Relaxed structures: Hf3Ta2NbC6

In Hf3Ta2NbC6, one C atom in 12 (next to 3 Hf, 2 Nb and 1 Ta) was replaced by B or P. All runs used one cell of 24 atoms, in which the atoms and the lattice relaxed.

Hf3Ta2NbC6 (P-1), relaxed in HSE06:
{"group": "P-1", "cell": {"a": 3.203, "b": 5.57, "c": 8.477, "alpha": 109.02, "beta": 100.89, "gamma": 90.0}, "sites": [["C", "2i", 0.0831, 0.7416, 0.1662], ["C", "2i", 0.2515, 0.261, 0.5028], ["C", "2i", 0.4151, 0.7404, 0.8302], ["Hf", "1a", 0, 0, 0], ["Hf", "2i", 0.3335, 0.0001, 0.6671], ["Nb", "1e", 0.5, 0.5, 0], ["Ta", "2i", 0.166, 0.5, 0.3316]]}

B substituting for C (next to 3 Hf, 2 Nb and 1 Ta) in Hf3Ta2NbC6 (P-1), 1 in 12, relaxed in r2SCAN:
24
Lattice="0.0003 6.4401 -0.0006 -1.8587 -3.2207 5.2782 8.3643 -1.6097 0.0005" pbc="T T T"
Hf 8.344 -1.609 0.018
Hf 2.794 1.624 0.013
Hf 0.004 3.22 0
Hf 2.795 4.817 0.013
C 6.478 -1.609 1.351
C 3.725 0.001 1.384
C 0.939 1.611 1.367
C 6.489 1.608 1.35
C 3.731 3.22 1.377
C 0.941 4.829 1.367
Nb -0.927 -1.606 2.636
Ta 4.658 -1.606 2.639
Ta 1.846 0 2.639
Nb -0.928 1.607 2.635
Ta 4.657 1.606 2.64
Ta 1.859 3.219 2.629
C 5.557 -3.217 3.915
C 2.79 -1.604 3.903
C 0.018 -0.001 3.921
C 5.562 -0.003 3.914
C 2.795 1.604 3.901
B 0.003 3.22 3.907
Hf 3.713 -3.216 5.272
Hf 3.721 -0.006 5.269

B substituting for C (next to 3 Hf, 2 Nb and 1 Ta) in Hf3Ta2NbC6 (P-1), 1 in 12, relaxed in PBEsol:
24
Lattice="0.0001 6.3984 -0.0001 -1.8465 -3.1993 5.2456 8.3099 -1.5995 0.0002" pbc="T T T"
Hf 8.287 -1.598 0.018
Hf 2.779 1.615 0.015
Hf 0.004 3.199 0.001
Hf 2.779 4.783 0.015
C 6.442 -1.599 1.345
C 6.451 1.598 1.345
C 3.699 0.001 1.372
C 0.931 1.6 1.358
C 3.704 3.199 1.366
C 0.932 4.798 1.358
Nb 7.384 -3.189 2.616
Ta 4.625 -1.595 2.626
Ta 1.836 0 2.622
Nb 7.383 -0.009 2.615
Ta 4.627 1.595 2.626
Ta 1.854 3.198 2.611
C 5.525 -3.196 3.891
C 2.772 -1.595 3.881
C 0.014 -0.001 3.895
C 5.53 -0.002 3.89
C 2.776 1.595 3.879
B 0 3.199 3.883
Hf 3.688 -3.194 5.239
Hf 3.697 -0.006 5.237

B substituting for C (next to 3 Hf, 2 Nb and 1 Ta) in Hf3Ta2NbC6 (P-1), 1 in 12, relaxed in HSE06:
24
Lattice="0.0008 6.4262 -0.0006 -1.8546 -3.2139 5.2686 8.3437 -1.6055 0.0001" pbc="T T T"
Hf 8.323 -1.604 0.018
Hf 2.786 1.621 0.012
Hf 0.004 3.213 0
Hf 2.788 4.806 0.012
C 6.465 -1.604 1.355
C 3.716 0.001 1.384
C 0.934 1.608 1.369
C 6.476 1.606 1.355
C 3.723 3.213 1.377
C 0.935 4.819 1.369
Nb -0.924 -1.602 2.631
Ta 4.648 -1.603 2.634
Ta 1.84 0 2.634
Nb -0.926 1.602 2.63
Ta 4.645 1.603 2.635
Ta 1.854 3.213 2.623
C 5.547 -3.21 3.903
C 2.783 -1.6 3.893
C 0.015 -0.001 3.906
C 5.552 -0.003 3.902
C 2.788 1.6 3.891
B 0 3.213 3.893
Hf 3.705 -3.209 5.263
Hf 3.713 -0.006 5.26

P substituting for C (next to 3 Hf, 2 Nb and 1 Ta) in Hf3Ta2NbC6 (P-1), 1 in 12, relaxed in r2SCAN:
24
Lattice="-0.0024 6.5006 0.0025 -1.8783 -3.2476 5.3256 8.4443 -1.6283 -0.0055" pbc="T T T"
Hf 0 3.251 0.023
Hf 8.342 -1.624 0.059
Hf 2.876 1.687 0.074
Hf 2.869 4.809 0.072
C 6.499 -1.627 1.324
C 3.755 0.004 1.391
C 0.963 1.616 1.377
C 6.537 1.619 1.359
C 3.796 3.245 1.387
C 0.961 4.885 1.38
Nb 7.42 -3.139 2.602
Nb 7.403 -0.11 2.595
Ta 2.024 3.248 2.619
Ta 4.698 -1.614 2.675
Ta 1.855 0 2.658
Ta 4.718 1.61 2.664
C 2.812 -1.624 3.932
C 2.818 1.625 3.931
P -0.006 3.25 3.933
C 5.611 -3.242 3.952
C 0.013 0.002 3.962
C 5.615 -0.006 3.95
Hf 3.75 -3.242 5.314
Hf 3.76 -0.007 5.305

P substituting for C (next to 3 Hf, 2 Nb and 1 Ta) in Hf3Ta2NbC6 (P-1), 1 in 12, relaxed in PBEsol:
24
Lattice="-0.0028 6.4591 0.0019 -1.8662 -3.2272 5.2924 8.3879 -1.6184 -0.0065" pbc="T T T"
Hf -0.001 3.23 0.017
Hf 8.285 -1.615 0.057
Hf 2.858 1.677 0.074
Hf 2.852 4.777 0.072
C 6.455 -1.616 1.318
C 3.729 0.003 1.38
C 0.951 1.608 1.37
C 6.5 1.609 1.352
C 3.777 3.225 1.378
C 0.949 4.852 1.372
Nb 7.37 -3.125 2.58
Nb 7.358 -0.106 2.573
Ta 1.847 -0.001 2.644
Ta 4.683 1.601 2.649
Ta 2.005 3.227 2.597
Ta 4.665 -1.605 2.658
C 5.576 -3.223 3.925
C 2.792 -1.613 3.909
C 0.008 0.002 3.932
C 5.581 -0.007 3.924
C 2.799 1.613 3.908
P -0.008 3.229 3.91
Hf 3.722 -3.221 5.279
Hf 3.733 -0.008 5.271

P substituting for C (next to 3 Hf, 2 Nb and 1 Ta) in Hf3Ta2NbC6 (P-1), 1 in 12, relaxed in HSE06:
24
Lattice="-0.0024 6.4858 0.0035 -1.8735 -3.2393 5.3146 8.4227 -1.6246 -0.0059" pbc="T T T"
Hf -0.002 3.244 0.025
Hf 8.321 -1.62 0.057
Hf 2.867 1.682 0.071
Hf 2.859 4.799 0.069
C 6.485 -1.623 1.327
C 3.745 0.005 1.39
C 0.957 1.612 1.381
C 6.523 1.615 1.366
C 3.786 3.238 1.386
C 0.956 4.875 1.384
Nb 7.4 -3.125 2.598
Nb 7.381 -0.117 2.59
Ta 2.022 3.241 2.615
Ta 4.686 -1.61 2.669
Ta 1.851 0 2.651
Ta 4.709 1.607 2.659
C 5.601 -3.234 3.938
C 2.803 -1.62 3.921
C 0.008 0.003 3.947
C 5.606 -0.005 3.938
C 2.81 1.623 3.92
P -0.01 3.243 3.916
Hf 3.742 -3.234 5.305
Hf 3.752 -0.006 5.297
